Relaxed structures: K2MnTe2

In K2MnTe2, a fraction x of the Mn atoms was replaced by Zn. Every composition used one cell of 10 atoms with 2 of these sites, and the atoms and the lattice relaxed.

K2ZnTe2 (Ibam), relaxed in PBE (VASP):
{"group": "Ibam", "cell": {"a": 7.367, "b": 14.191, "c": 7.048}, "sites": [["K", "8j", 0.1829, 0.3594, 0.5], ["Te", "8j", 0.1932, 0.1068, 0.5], ["Zn", "4a", 0, 0, 0.25]]}
